Relaxed structures: Ca3IrIn3Ge2

In Ca3IrIn3Ge2, one Ge atom in 6 was replaced by Si or As. All runs used one cell of 27 atoms, in which the atoms and the lattice relaxed.

Ca3IrIn3Ge2 (P31m), relaxed in r2SCAN (our DFT code):
{"group": "P31m", "cell": {"a": 7.334, "c": 4.398}, "sites": [["Ca", "3c", 0, 0.587, 0.9997], ["Ge", "2b", "1/3", "2/3", 0.4998], ["In", "3c", 0, 0.2422, 0.5002], ["Ir", "1a", 0, 0, 0.0005]]}

Ca3IrIn3Ge2 (P31m), relaxed in PBEsol (our DFT code):
{"group": "P31m", "cell": {"a": 7.28, "c": 4.356}, "sites": [["Ca", "3c", 0, 0.5871, 0.9997], ["Ge", "2b", "1/3", "2/3", 0.4998], ["In", "3c", 0, 0.243, 0.5003], ["Ir", "1a", 0, 0, 0.0006]]}

Ca3IrIn3Ge2 (P31m), relaxed in BEEF-vdW (VASP):
{"group": "P31m", "cell": {"a": 7.466, "c": 4.441}, "sites": [["Ca", "3c", 0, 0.4113, 0.0002], ["Ge", "2b", "1/3", "2/3", 0.5002], ["In", "3c", 0, 0.7569, 0.4998], ["Ir", "1a", 0, 0, 0.9996]]}

Ca3IrIn3Ge2 (P31m), relaxed in r2SCAN+rVV10 (our DFT code):
{"group": "P31m", "cell": {"a": 7.3, "c": 4.379}, "sites": [["Ca", "3c", 0, 0.5865, 0.9998], ["Ge", "2b", "1/3", "2/3", 0.4998], ["In", "3c", 0, 0.2425, 0.5002], ["Ir", "1a", 0, 0, 0.0005]]}

Ca3IrIn3Ge2 (P31m), relaxed in HSE06 (our DFT code):
{"group": "P31m", "cell": {"a": 7.343, "c": 4.405}, "sites": [["Ca", "3c", 0, 0.4134, 0.0003], ["Ge", "2b", "1/3", "2/3", 0.5002], ["In", "3c", 0, 0.7585, 0.4998], ["Ir", "1a", 0, 0, 0.9995]]}

Si substituting for Ge in Ca3IrIn3Ge2 (P31m), 1 in 6, relaxed in r2SCAN (our DFT code):
{"group": "R3", "cell": {"a": 12.683, "c": 13.197}, "sites": [["Ca", "9b", 0.1953, 0.0577, 0.3332], ["Ca", "9b", 0.1955, 0.4705, 0.6666], ["Ca", "9b", 0.1956, 0.471, 0.3339], ["Ge", "3a", 0, 0, 0.1664], ["Ge", "3a", 0, 0, 0.8337], ["Ge", "9b", 0, 0.3331, 0.5001], ["In", "9b", 0.0793, 0.8299, 0.5002], ["In", "9b", 0.0803, 0.8275, 0.8334], ["In", "9b", 0.0804, 0.5856, 0.8329], ["Ir", "9b", 0.0005, 0.6669, 0.3332], ["Si", "3a", 0, 0, 0.5]]}

Si substituting for Ge in Ca3IrIn3Ge2 (P31m), 1 in 6, relaxed in PBEsol (our DFT code):
{"group": "R3", "cell": {"a": 12.589, "c": 13.07}, "sites": [["Ca", "9b", 0.1952, 0.0576, 0.3333], ["Ca", "9b", 0.1955, 0.0578, 0.667], ["Ca", "9b", 0.1956, 0.4705, 0.6666], ["Ge", "3a", 0, 0, 0.1664], ["Ge", "3a", 0, 0, 0.8337], ["Ge", "9b", 0.0001, 0.3332, 0.5001], ["In", "9b", 0.0796, 0.8303, 0.5001], ["In", "9b", 0.0805, 0.8281, 0.8334], ["In", "9b", 0.0807, 0.5854, 0.8329], ["Ir", "9b", 0.0005, 0.667, 0.3331], ["Si", "3a", 0, 0, 0.5001]]}

Si substituting for Ge in Ca3IrIn3Ge2 (P31m), 1 in 6, relaxed in BEEF-vdW (VASP):
{"group": "R3", "cell": {"a": 12.903, "c": 13.313}, "sites": [["Ca", "9b", 0.1952, 0.0585, 0.3337], ["Ca", "9b", 0.1955, 0.0587, 0.6667], ["Ca", "9b", 0.1959, 0.4698, 0.6665], ["Ge", "3a", 0, 0, 0.1664], ["Ge", "3a", 0, 0, 0.8337], ["Ge", "9b", 0.0001, 0.3336, 0.1667], ["In", "9b", 0.0794, 0.8307, 0.5001], ["In", "9b", 0.0806, 0.8281, 0.8335], ["In", "9b", 0.0807, 0.5852, 0.8329], ["Ir", "9b", 0.0007, 0.6672, 0.3332], ["Si", "3a", 0, 0, 0.5]]}

Si substituting for Ge in Ca3IrIn3Ge2 (P31m), 1 in 6, relaxed in HSE06 (our DFT code):
{"group": "R3", "cell": {"a": 12.7, "c": 13.21}, "sites": [["Ca", "9b", 0.1949, 0.0573, 0.3334], ["Ca", "9b", 0.1952, 0.0575, 0.667], ["Ca", "9b", 0.1953, 0.4706, 0.6666], ["Ge", "3a", 0, 0, 0.1664], ["Ge", "3a", 0, 0, 0.8338], ["Ge", "9b", 0, 0.3331, 0.5001], ["In", "9b", 0.0791, 0.8294, 0.5002], ["In", "9b", 0.0801, 0.8271, 0.8333], ["In", "9b", 0.0802, 0.5859, 0.8329], ["Ir", "9b", 0.0005, 0.6669, 0.3332], ["Si", "3a", 0, 0, 0.5]]}

As substituting for Ge in Ca3IrIn3Ge2 (P31m), 1 in 6, relaxed in r2SCAN (our DFT code):
{"group": "R3", "cell": {"a": 12.774, "c": 13.059}, "sites": [["As", "3a", 0, 0, 0.4998], ["Ca", "9b", 0.1948, 0.0575, 0.0008], ["Ca", "9b", 0.1949, 0.0576, 0.6637], ["Ca", "9b", 0.1957, 0.4709, 0.0024], ["Ge", "3a", 0, 0, 0.1688], ["Ge", "3a", 0, 0, 0.8314], ["Ge", "9b", 0.0011, 0.3338, 0.8334], ["In", "9b", 0.0725, 0.5822, 0.1662], ["In", "9b", 0.0802, 0.8282, 0.1672], ["In", "9b", 0.0813, 0.5834, 0.4999], ["Ir", "9b", 0.0001, 0.6669, 0.6666]]}

As substituting for Ge in Ca3IrIn3Ge2 (P31m), 1 in 6, relaxed in PBEsol (our DFT code):
{"group": "R3", "cell": {"a": 12.675, "c": 12.946}, "sites": [["As", "3a", 0, 0, 0.4998], ["Ca", "9b", 0.1949, 0.0576, 0.0006], ["Ca", "9b", 0.195, 0.0577, 0.6641], ["Ca", "9b", 0.1958, 0.0582, 0.3354], ["Ge", "3a", 0, 0, 0.1686], ["Ge", "3a", 0, 0, 0.8317], ["Ge", "9b", 0.0011, 0.3341, 0.8334], ["In", "9b", 0.0738, 0.5822, 0.1662], ["In", "9b", 0.0805, 0.8287, 0.167], ["In", "9b", 0.0814, 0.5834, 0.4999], ["Ir", "9b", 0.0001, 0.667, 0.6665]]}

As substituting for Ge in Ca3IrIn3Ge2 (P31m), 1 in 6, relaxed in BEEF-vdW (VASP):
{"group": "R3", "cell": {"a": 12.992, "c": 13.205}, "sites": [["As", "3a", 0, 0, 0.4998], ["Ca", "9b", 0.1953, 0.0585, 0.0006], ["Ca", "9b", 0.1956, 0.0588, 0.6638], ["Ca", "9b", 0.1962, 0.4702, 0.0023], ["Ge", "3a", 0, 0, 0.1688], ["Ge", "3a", 0, 0, 0.8314], ["Ge", "9b", 0.0012, 0.3341, 0.8334], ["In", "9b", 0.0732, 0.582, 0.1662], ["In", "9b", 0.0803, 0.8286, 0.1672], ["In", "9b", 0.0813, 0.5831, 0.4999], ["Ir", "9b", 0.0001, 0.6665, 0.3333]]}

As substituting for Ge in Ca3IrIn3Ge2 (P31m), 1 in 6, relaxed in r2SCAN+rVV10 (our DFT code):
{"group": "R3", "cell": {"a": 12.714, "c": 13.005}, "sites": [["As", "3a", 0, 0, 0.4998], ["Ca", "9b", 0.1947, 0.0572, 0.0007], ["Ca", "9b", 0.1948, 0.0573, 0.6639], ["Ca", "9b", 0.1955, 0.4711, 0.0022], ["Ge", "3a", 0, 0, 0.1686], ["Ge", "3a", 0, 0, 0.8316], ["Ge", "9b", 0.001, 0.3339, 0.8334], ["In", "9b", 0.073, 0.5822, 0.1662], ["In", "9b", 0.0803, 0.8284, 0.1671], ["In", "9b", 0.0813, 0.5834, 0.4999], ["Ir", "9b", 0.0001, 0.6669, 0.6666]]}

As substituting for Ge in Ca3IrIn3Ge2 (P31m), 1 in 6, relaxed in HSE06 (our DFT code):
{"group": "R3", "cell": {"a": 12.79, "c": 13.07}, "sites": [["As", "3a", 0, 0, 0.4997], ["Ca", "9b", 0.1947, 0.0572, 0.6637], ["Ca", "9b", 0.1948, 0.0574, 0.0007], ["Ca", "9b", 0.1955, 0.4711, 0.0024], ["Ge", "3a", 0, 0, 0.1687], ["Ge", "3a", 0, 0, 0.8314], ["Ge", "9b", 0.0011, 0.3337, 0.8334], ["In", "9b", 0.0729, 0.5827, 0.1661], ["In", "9b", 0.0801, 0.8277, 0.1671], ["In", "9b", 0.081, 0.5835, 0.5], ["Ir", "9b", 0.0001, 0.667, 0.6666]]}
